Relaxed structures: Zr2Ir6B

Films of Zr2Ir6B with (111) faces were cut to different thicknesses. Each has the bulk's composition, and bare surfaces. The in-plane lattice was held at the bulk's, and all atoms relaxed.

The (111) surface of Zr2Ir6B (Fm-3m), 4.6 Å film, relaxed in r2SCAN:
9
Lattice="5.7078 0 0 -2.8539 4.9431 0 0 0 15.3971" pbc="T T F"
Zr 0 0 6.504
Ir -1.302 2.544 6.628
Ir 1.302 2.544 6.628
Ir 0 4.799 6.628
B 2.854 1.648 7.699
Ir 1.302 0.752 8.769
Ir 4.406 0.752 8.769
Ir 2.854 3.44 8.769
Zr 0 3.295 8.893

The (111) surface of Zr2Ir6B (Fm-3m), 4.6 Å film, relaxed in PBEsol:
9
Lattice="5.6798 0 0 -2.8399 4.9189 0 0 0 15.3971" pbc="T T F"
Zr 0 0 6.512
Ir -1.297 2.531 6.628
Ir 1.297 2.531 6.628
Ir 0 4.777 6.628
B 2.84 1.64 7.699
Ir 1.297 0.749 8.77
Ir 4.383 0.749 8.77
Ir 2.84 3.422 8.77
Zr 0 3.279 8.885

The (111) surface of Zr2Ir6B (Fm-3m), 9.3 Å film, relaxed in r2SCAN:
18
Lattice="5.7078 0 0 -2.8539 4.9431 0 0 0 20.0347" pbc="T T F"
Zr 0 0 6.535
Ir -1.325 2.53 6.589
Ir 1.325 2.53 6.589
Ir 0 4.826 6.589
B 2.854 1.648 7.641
Zr 0 3.295 8.817
Ir 1.375 0.794 8.897
Ir 4.333 0.794 8.897
Ir 2.854 3.355 8.897
Ir 0 1.588 11.138
Ir -1.479 4.149 11.138
Ir 1.479 4.149 11.138
Zr 2.854 1.648 11.217
B 0 3.295 12.393
Ir 2.854 0.117 13.446
Ir 1.529 2.413 13.446
Ir 4.179 2.413 13.446
Zr 0 0 13.5

The (111) surface of Zr2Ir6B (Fm-3m), 9.3 Å film, relaxed in PBEsol:
18
Lattice="5.6798 0 0 -2.8399 4.9189 0 0 0 20.0347" pbc="T T F"
Zr 0 0 6.553
Ir -1.319 2.518 6.602
Ir 1.319 2.518 6.602
Ir 0 4.803 6.602
B 2.84 1.64 7.659
Zr 0 3.279 8.825
Ir 1.365 0.788 8.903
Ir 4.315 0.788 8.903
Ir 2.84 3.343 8.903
Ir 0 1.576 11.132
Ir -1.475 4.131 11.132
Ir 1.475 4.131 11.132
Zr 2.84 1.64 11.209
B 0 3.279 12.376
Ir 2.84 0.116 13.433
Ir 1.521 2.401 13.433
Ir 4.159 2.401 13.433
Zr 0 0 13.482

The (111) surface of Zr2Ir6B (Fm-3m), 13.9 Å film, relaxed in r2SCAN:
27
Lattice="5.7078 0 0 -2.8539 4.9431 0 0 0 24.6722" pbc="T T F"
Zr 0 0 6.51
Ir -1.323 2.532 6.572
Ir 1.323 2.532 6.572
Ir 0 4.823 6.572
B 2.854 1.648 7.621
Zr 0 3.295 8.804
Ir 1.378 0.795 8.886
Ir 4.33 0.795 8.886
Ir 2.854 3.352 8.886
Ir 0 1.595 11.137
Ir -1.473 4.146 11.137
Ir 1.473 4.146 11.137
Zr 2.854 1.648 11.176
B 0 3.295 12.336
Zr 0 0 13.496
Ir 2.854 0.053 13.535
Ir 1.473 2.445 13.535
Ir 4.235 2.445 13.535
Ir 1.476 0.852 15.786
Ir 4.232 0.852 15.786
Ir 2.854 3.239 15.786
Zr 0 3.295 15.868
B 0 0 17.051
Ir 0 1.768 18.1
Ir -1.323 4.059 18.1
Ir 1.323 4.059 18.1
Zr 2.854 1.648 18.162

The (111) surface of Zr2Ir6B (Fm-3m), 13.9 Å film, relaxed in PBEsol:
27
Lattice="5.6798 0 0 -2.8399 4.9189 0 0 0 24.6722" pbc="T T F"
Zr 0 0 6.544
Ir -1.317 2.519 6.595
Ir 1.317 2.519 6.595
Ir 0 4.8 6.595
B 2.84 1.64 7.65
Zr 0 3.279 8.823
Ir 1.368 0.79 8.904
Ir 4.312 0.79 8.904
Ir 2.84 3.34 8.904
Ir 0 1.583 11.142
Ir -1.469 4.127 11.142
Ir 1.469 4.127 11.142
Zr 2.84 1.64 11.183
B 0 3.279 12.336
Zr 0 0 13.49
Ir 2.84 0.056 13.53
Ir 1.469 2.431 13.53
Ir 4.211 2.431 13.53
Ir 1.472 0.85 15.768
Ir 4.208 0.85 15.768
Ir 2.84 3.219 15.768
Zr 0 3.279 15.849
B 0 0 17.022
Zr 2.84 1.64 18.128
Ir 0 1.759 18.077
Ir -1.317 4.039 18.077
Ir 1.317 4.039 18.077

The (111) surface of Zr2Ir6B (Fm-3m), 18.6 Å film, relaxed in r2SCAN:
36
Lattice="5.7078 0 0 -2.8539 4.9431 0 0 0 29.3098" pbc="T T F"
Zr 0 0 6.501
Ir -1.321 2.533 6.566
Ir 1.321 2.533 6.566
Ir 0 4.821 6.566
B 2.854 1.648 7.611
Zr 0 3.295 8.798
Ir 1.378 0.796 8.878
Ir 4.329 0.796 8.878
Ir 2.854 3.351 8.878
Ir 0 1.592 11.125
Ir -1.475 4.147 11.125
Ir 1.475 4.147 11.125
Zr 2.854 1.648 11.162
B 0 3.295 12.321
Zr 0 0 13.489
Ir 2.854 0.053 13.523
Ir 1.473 2.445 13.523
Ir 4.235 2.445 13.523
Ir 1.473 0.85 15.787
Ir 4.235 0.85 15.787
Ir 2.854 3.243 15.787
Zr 0 3.295 15.82
B 0 0 16.988
Zr 2.854 1.648 18.148
Ir 0 1.703 18.184
Ir -1.379 4.091 18.184
Ir 1.379 4.091 18.184
Ir -1.378 2.5 20.432
Ir 1.378 2.5 20.432
Ir 0 4.887 20.432
Zr 0 0 20.512
B 2.854 1.648 21.699
Ir 1.321 0.763 22.744
Ir 4.387 0.763 22.744
Ir 2.854 3.418 22.744
Zr 0 3.295 22.809

The (111) surface of Zr2Ir6B (Fm-3m), 18.6 Å film, relaxed in PBEsol:
36
Lattice="5.6798 0 0 -2.8399 4.9189 0 0 0 29.3098" pbc="T T F"
Zr 0 0 6.544
Ir -1.315 2.52 6.601
Ir 1.315 2.52 6.601
Ir 0 4.798 6.601
B 2.84 1.64 7.652
Zr 0 3.279 8.828
Ir 1.368 0.79 8.907
Ir 4.312 0.79 8.907
Ir 2.84 3.339 8.907
Ir 0 1.581 11.141
Ir -1.471 4.128 11.141
Ir 1.471 4.128 11.141
Zr 2.84 1.64 11.179
B 0 3.279 12.333
Zr 0 0 13.495
Ir 2.84 0.055 13.531
Ir 1.468 2.432 13.531
Ir 4.212 2.432 13.531
Ir 1.468 0.848 15.779
Ir 4.212 0.848 15.779
Ir 2.84 3.224 15.779
Zr 0 3.279 15.814
B 0 0 16.977
Zr 2.84 1.64 18.13
Ir 0 1.698 18.169
Ir -1.369 4.07 18.169
Ir 1.369 4.07 18.169
Ir -1.368 2.489 20.403
Ir 1.368 2.489 20.403
Ir 0 4.859 20.403
Zr 0 0 20.482
B 2.84 1.64 21.658
Ir 1.315 0.759 22.709
Ir 4.364 0.759 22.709
Ir 2.84 3.4 22.709
Zr 0 3.279 22.766
